Relaxed structures: Mn5O8

One point defect at a time was put into Mn5O8: O vacancy (site 2 of 3); Mn interstitial. The perfect cell has 26 atoms. Its lattice was held, and the atoms relaxed.

Mn5O8 (C2/m), spin-polarized, relaxed in PBE:
{"group": "C2/m", "cell": {"a": 9.836, "b": 5.731, "c": 4.92, "beta": 100.53}, "sites": [["Mn", "2c", 0, 0, 0.5], ["Mn", "4g", 0, 0.2548, 0], ["Mn", "4i", 0.2089, 0.5, 0.5933], ["O", "4i", 0.1002, 0, 0.8664], ["O", "4i", 0.1039, 0.5, 0.8895], ["O", "8j", 0.1157, 0.2273, 0.3622]]}

A neutral O vacancy (site 2 of 3) in Mn5O8 (C2/m), 26-atom cell, spin-polarized, relaxed in PBE:
25
Lattice="0 -5.7307 0 -3.6573 -2.8653 -5.1163 6.1527 2.8653 -4.4028" pbc="T T T"
O 3.183 -4.428 -7.724
Mn -0.042 -2.865 -7.701
O 3.183 -1.302 -7.724
Mn 1.854 -5.731 -7.206
Mn -1.082 -5.731 -6.887
O 0.644 -4.436 -6.567
O 0.644 -1.294 -6.567
Mn 3.783 -2.865 -6.542
O -2.511 -2.865 -5.69
O -2.506 -5.731 -5.579
O 2.397 -2.865 -5.187
Mn 1.219 -4.232 -4.738
Mn 1.219 -1.498 -4.738
O 0.163 -5.731 -4.223
O -0.054 -2.865 -4.208
O 4.957 0 -3.998
O 4.996 -2.865 -3.876
O 1.976 -4.446 -2.936
Mn -1.37 -2.865 -2.922
O 1.976 -1.285 -2.936
Mn 0.646 0 -2.384
O -0.692 -4.427 -1.821
O -0.692 -1.303 -1.821
Mn -0.002 -4.268 -0.024
Mn -0.002 -1.463 -0.024

A neutral Mn interstitial in Mn5O8 (C2/m), 26-atom cell, spin-polarized, relaxed in PBE:
27
Lattice="0 -5.7307 0 -3.6573 -2.8653 -5.1163 6.1527 2.8653 -4.4028" pbc="T T T"
O 3.539 -4.256 -7.875
O 3.258 -1.249 -7.668
Mn 1.865 -5.731 -7.127
O 0.472 -4.483 -6.587
Mn 3.851 -2.824 -6.441
O 0.192 -1.476 -6.379
O -2.443 -2.776 -5.683
O -2.372 -5.741 -5.647
O 2.316 -2.948 -5.298
O 2.355 -0.032 -5.329
Mn -3.564 -4.292 -5.057
Mn -1.211 -7.164 -4.926
Mn 1.141 -4.305 -4.795
Mn 1.296 -1.519 -4.748
Mn 6.091 -1.348 -4.39
O 0.021 -5.821 -4.168
O -0.05 -2.855 -4.204
O 5.032 -2.834 -3.808
O 5.072 0.082 -3.841
O 2.069 -1.417 -3.073
O 1.889 -4.416 -3.034
Mn -1.441 -2.837 -2.678
Mn 3.537 -0.042 -2.697
Mn 0.617 -5.731 -2.368
Mn 2.676 -2.895 -2.057
O -0.834 -4.314 -1.662
O -0.654 -1.316 -1.702
